Relaxed structures: Cu2CdSiS2Se2

In Cu2CdSiS2Se2, one Cd atom in 4 was replaced by Zn, Ga or Tl. All runs used one cell of 32 atoms, in which the atoms and the lattice relaxed.

Cu2CdSiS2Se2 (C2), relaxed in r2SCAN:
{"group": "C2", "cell": {"a": 11.874, "b": 5.591, "c": 5.6, "beta": 117.21}, "sites": [["Cd", "2a", 0, 0.4954, 0], ["Cu", "4c", 0.2497, 0.4982, 0.7209], ["S", "4c", 0.1269, 0.2259, 0.4058], ["Se", "4c", 0.1342, 0.7849, 0.8546], ["Si", "2b", 0, 0.0163, 0.5]]}

Cu2CdSiS2Se2 (C2), relaxed in r2SCAN+D3(BJ)-ATM:
{"group": "C2", "cell": {"a": 11.817, "b": 5.571, "c": 5.579, "beta": 117.26}, "sites": [["Cd", "2a", 0, 0.4957, 0], ["Cu", "4c", 0.2497, 0.498, 0.721], ["S", "4c", 0.127, 0.2262, 0.4056], ["Se", "4c", 0.1346, 0.7846, 0.855], ["Si", "2b", 0, 0.0163, 0.5]]}

Zn substituting for Cd in Cu2CdSiS2Se2 (C2), 1 in 4, relaxed in r2SCAN:
32
Lattice="-2.5191 5.5321 4.9362 -2.5191 -5.5321 4.9362 11.9163 0 0.0341" pbc="T T T"
Cu 2.31 0.018 1.371
S 6.389 -1.458 1.919
S 0.515 1.265 2.012
Si 4.667 -2.675 2.463
Si -1.234 0.089 2.481
S 2.929 -1.511 2.941
S 8.923 1.246 2.963
Cu 7.116 -0.029 3.532
Cu 1.168 -2.808 3.6
Cu 1.192 2.795 3.562
Se 5.288 -4.022 4.245
Se -0.568 4.346 4.214
Se -0.536 -1.2 4.25
Se 5.422 1.566 4.256
Cd -2.519 -2.79 4.936
Cd -2.519 2.737 4.936
Cd 3.439 -0.025 4.953
Zn 3.439 5.495 4.953
Se 1.59 -4.022 5.662
Se 7.414 -1.2 5.656
Se 1.456 1.566 5.651
Se 7.446 4.346 5.692
Cu 5.71 -2.808 6.307
Cu 5.686 2.795 6.345
Cu -0.238 -0.029 6.375
S -2.045 1.246 6.944
S 3.949 -1.511 6.965
Si 2.211 -2.675 7.444
Si 8.112 0.089 7.425
S 6.363 1.265 7.895
S 0.489 -1.458 7.987
Cu 4.568 0.018 8.536

Zn substituting for Cd in Cu2CdSiS2Se2 (C2), 1 in 4, relaxed in PBEsol:
32
Lattice="-2.5002 5.4888 4.9003 -2.5002 -5.4888 4.9003 11.8335 0 0.0374" pbc="T T T"
Cu 2.294 0.014 1.363
S 6.368 -1.437 1.906
S 0.533 1.267 1.993
Si 4.639 -2.653 2.45
Si -1.224 0.091 2.463
S 2.89 -1.49 2.926
S 8.841 1.247 2.946
Cu 7.067 -0.027 3.51
Cu 1.185 2.769 3.538
Cu 1.163 -2.788 3.575
Se 5.265 -4.002 4.232
Se -0.516 -1.198 4.236
Se 5.397 1.545 4.241
Se -0.548 4.303 4.2
Cd -2.5 -2.764 4.9
Cd 3.417 -0.025 4.919
Cd -2.5 2.716 4.9
Zn 3.417 5.448 4.919
Se 1.569 -4.002 5.605
Se 7.35 -1.198 5.602
Se 1.436 1.545 5.597
Se 7.382 4.303 5.638
Cu 5.671 -2.788 6.263
Cu -0.234 -0.027 6.328
Cu 5.648 2.769 6.3
S 3.943 -1.49 6.912
S -2.008 1.247 6.891
Si 2.194 -2.653 7.388
Si 8.057 0.091 7.375
S 6.3 1.267 7.845
S 0.465 -1.437 7.932
Cu 4.539 0.014 8.475

Zn substituting for Cd in Cu2CdSiS2Se2 (C2), 1 in 4, relaxed in r2SCAN+D3(BJ)-ATM:
32
Lattice="-2.5097 5.5114 4.9166 -2.5097 -5.5114 4.9166 11.8602 0 0.028" pbc="T T T"
Cu 2.299 0.018 1.362
S 6.36 -1.45 1.906
S 0.515 1.262 2.003
Si 4.644 -2.665 2.45
Si -1.228 0.089 2.472
S 2.91 -1.505 2.927
S 8.878 1.242 2.946
Cu 7.08 -0.029 3.514
Cu 1.185 2.785 3.546
Cu 1.16 -2.799 3.585
Se 5.261 -4.009 4.226
Se -0.533 -1.197 4.236
Se 5.397 1.558 4.238
Se -0.566 4.329 4.199
Cd -2.51 -2.78 4.917
Cd 3.42 -0.026 4.931
Cd -2.51 2.727 4.917
Zn 3.42 5.475 4.931
Se 1.58 -4.009 5.635
Se 7.374 -1.197 5.625
Se 1.444 1.558 5.623
Se 7.406 4.329 5.663
Cu 5.68 -2.799 6.276
Cu -0.239 -0.029 6.348
Cu 5.655 2.785 6.315
S 3.931 -1.505 6.934
S -2.037 1.242 6.915
Si 2.197 -2.665 7.411
Si 8.069 0.089 7.389
S 6.326 1.262 7.858
S 0.481 -1.45 7.955
Cu 4.542 0.018 8.499

Ga substituting for Cd in Cu2CdSiS2Se2 (C2), 1 in 4, spin-polarized, relaxed in r2SCAN:
32
Lattice="-2.5447 5.5983 4.9961 -2.5447 -5.5983 4.9961 11.8188 0 -0.077" pbc="T T T"
Cu 2.274 0.004 1.361
S 6.356 -1.518 1.955
S 0.487 1.271 2.024
Si 4.629 -2.704 2.462
Si -1.255 0.09 2.505
S 2.889 -1.53 2.938
S 8.816 1.263 2.898
Cu 7.021 -0.012 3.52
Cu 1.125 -2.831 3.605
Cu 1.133 2.812 3.587
Se 5.26 -4.034 4.225
Se 5.326 1.599 4.221
Se -0.574 -1.209 4.275
Se -0.595 4.397 4.255
Cd -2.545 -2.827 4.996
Cd 3.365 -0.021 4.958
Cd -2.545 2.769 4.996
Ga 3.365 5.545 4.958
Se 7.303 -1.209 5.64
Se 1.469 -4.034 5.69
Se 1.403 1.599 5.695
Se 7.325 4.397 5.66
Cu 5.604 -2.831 6.31
Cu 5.597 2.812 6.328
Cu -0.292 -0.012 6.395
S 3.841 -1.53 6.977
S -2.087 1.263 7.017
Si 7.985 0.09 7.41
Si 2.1 -2.704 7.453
S 6.242 1.271 7.891
S 0.373 -1.518 7.96
Cu 4.455 0.004 8.554

Ga substituting for Cd in Cu2CdSiS2Se2 (C2), 1 in 4, spin-polarized, relaxed in PBEsol:
32
Lattice="-2.5251 5.5517 4.957 -2.5251 -5.5517 4.957 11.7429 0 -0.0687" pbc="T T T"
Cu 2.26 0 1.352
S 6.336 -1.493 1.938
S 0.509 1.273 2.005
Si 4.601 -2.679 2.448
Si -1.242 0.091 2.487
S 2.851 -1.506 2.923
S 8.742 1.263 2.887
Cu 6.981 -0.012 3.496
Cu 1.123 -2.811 3.577
Cu 1.128 2.787 3.563
Se 5.238 -4.013 4.214
Se 5.309 1.576 4.207
Se -0.576 4.351 4.238
Se -0.551 -1.21 4.262
Cd 3.346 -0.019 4.923
Ga 3.346 5.496 4.923
Cd -2.525 -2.801 4.957
Cd -2.525 2.748 4.957
Se 1.454 -4.013 5.632
Se 7.244 -1.21 5.584
Se 1.384 1.576 5.638
Se 7.268 4.351 5.608
Cu 5.569 -2.811 6.268
Cu -0.288 -0.012 6.349
Cu 5.565 2.787 6.282
S 3.841 -1.506 6.922
S -2.05 1.263 6.959
Si 2.092 -2.679 7.398
Si 7.935 0.091 7.358
S 6.184 1.273 7.84
S 0.356 -1.493 7.908
Cu 4.432 0 8.493

Ga substituting for Cd in Cu2CdSiS2Se2 (C2), 1 in 4, spin-polarized, relaxed in r2SCAN+D3(BJ)-ATM:
32
Lattice="-2.5363 5.5785 4.977 -2.5363 -5.5785 4.977 11.7585 0 -0.0874" pbc="T T T"
Cu 2.263 0.004 1.351
S 6.321 -1.507 1.935
S 0.487 1.269 2.015
Si 4.603 -2.694 2.446
Si -1.249 0.09 2.497
S 2.868 -1.524 2.923
S 8.767 1.259 2.879
Cu 6.982 -0.013 3.498
Cu 1.117 -2.823 3.59
Cu 1.125 2.803 3.572
Se 5.226 -4.024 4.204
Se 5.298 1.592 4.201
Se -0.594 4.381 4.238
Se -0.571 -1.207 4.261
Cd 3.343 -0.021 4.933
Ga 3.343 5.525 4.933
Cd -2.536 -2.816 4.977
Cd -2.536 2.761 4.977
Se 7.257 -1.207 5.605
Se 7.28 4.381 5.628
Se 1.46 -4.024 5.662
Se 1.388 1.592 5.666
Cu 5.569 -2.823 6.277
Cu 5.561 2.803 6.295
Cu -0.297 -0.013 6.369
S 3.818 -1.524 6.943
S -2.081 1.259 6.987
Si 2.083 -2.694 7.42
Si 7.935 0.09 7.369
S 0.364 -1.507 7.932
S 6.199 1.269 7.851
Cu 4.423 0.004 8.515

Tl substituting for Cd in Cu2CdSiS2Se2 (C2), 1 in 4, relaxed in r2SCAN:
32
Lattice="-2.5656 5.6643 5.0617 -2.5656 -5.6643 5.0617 11.7807 0 -0.1465" pbc="T T T"
Cu 2.229 -0.02 1.383
S 0.435 1.265 2.033
S 6.431 -1.633 2.139
Si 10.474 0.093 2.366
Si 4.645 -2.741 2.501
S 8.748 1.29 2.876
S 2.895 -1.549 2.957
Cu 1.094 -2.818 3.599
Cu 6.982 0.019 3.595
Cu 1.066 2.795 3.616
Se 5.386 -3.99 4.247
Se 5.255 1.64 4.21
Se -0.626 -1.203 4.275
Se -0.596 4.445 4.318
Cd 3.325 -0.021 4.988
Tl 3.325 5.564 4.988
Cd -2.566 -2.861 5.062
Cd -2.566 2.808 5.062
Se 1.263 -3.99 5.73
Se 7.275 -1.203 5.702
Se 7.246 4.445 5.659
Se 1.395 1.64 5.766
Cu 5.556 -2.818 6.378
Cu -0.332 0.019 6.382
Cu 5.583 2.795 6.36
S 3.754 -1.549 7.02
S -2.099 1.29 7.101
Si 2.004 -2.741 7.476
Si -3.825 0.093 7.61
S 0.218 -1.633 7.838
S 6.215 1.265 7.944
Cu 4.42 -0.02 8.594

Tl substituting for Cd in Cu2CdSiS2Se2 (C2), 1 in 4, relaxed in PBEsol:
32
Lattice="-2.5427 5.6084 5.0136 -2.5427 -5.6084 5.0136 11.7244 0 -0.1202" pbc="T T T"
Cu 2.218 -0.027 1.376
S 0.459 1.262 2.013
S 6.421 -1.605 2.122
Si 10.431 0.093 2.371
Si 4.625 -2.711 2.485
S 2.865 -1.523 2.943
S 8.694 1.289 2.877
Cu 1.097 -2.793 3.565
Cu 6.961 0.016 3.577
Cu 1.068 2.764 3.589
Se 5.389 -3.955 4.234
Se 5.256 1.61 4.205
Se -0.6 -1.205 4.256
Se -0.571 4.39 4.296
Cd -2.543 -2.835 5.014
Cd 3.32 -0.019 4.953
Cd -2.543 2.784 5.014
Tl 3.32 5.526 4.953
Se 7.21 4.39 5.611
Se 1.25 -3.955 5.673
Se 7.24 -1.205 5.651
Se 1.384 1.61 5.702
Cu 5.542 -2.793 6.342
Cu -0.321 0.016 6.33
Cu 5.571 2.764 6.318
S 3.775 -1.523 6.964
S -2.055 1.289 7.03
Si 2.014 -2.711 7.422
Si -3.791 0.093 7.536
S 0.218 -1.605 7.785
S 6.18 1.262 7.894
Cu 4.421 -0.027 8.531

Tl substituting for Cd in Cu2CdSiS2Se2 (C2), 1 in 4, relaxed in r2SCAN+D3(BJ)-ATM:
32
Lattice="-2.5562 5.6436 5.0426 -2.5562 -5.6436 5.0426 11.7191 0 -0.1552" pbc="T T T"
Cu 2.216 -0.02 1.374
S 0.434 1.262 2.023
S 6.399 -1.626 2.126
Si 10.417 0.093 2.348
Si 4.617 -2.731 2.487
S 2.874 -1.541 2.943
S 8.698 1.288 2.857
Cu 1.084 -2.807 3.583
Cu 6.943 0.02 3.576
Cu 1.057 2.783 3.603
Se 5.353 -3.979 4.229
Se 5.226 1.633 4.192
Se -0.624 -1.2 4.26
Se -0.594 4.427 4.303
Cd -2.556 -2.85 5.043
Cd 3.303 -0.022 4.965
Cd -2.556 2.798 5.043
Tl 3.303 5.539 4.965
Se 7.201 4.427 5.627
Se 1.253 -3.979 5.701
Se 7.23 -1.2 5.67
Se 1.381 1.633 5.738
Cu 5.522 -2.807 6.347
Cu 5.55 2.783 6.327
Cu -0.336 0.02 6.354
S 3.733 -1.541 6.987
S -2.091 1.288 7.073
Si 1.989 -2.731 7.443
Si -3.811 0.093 7.582
S 0.208 -1.626 7.804
S 6.173 1.262 7.907
Cu 4.391 -0.02 8.556
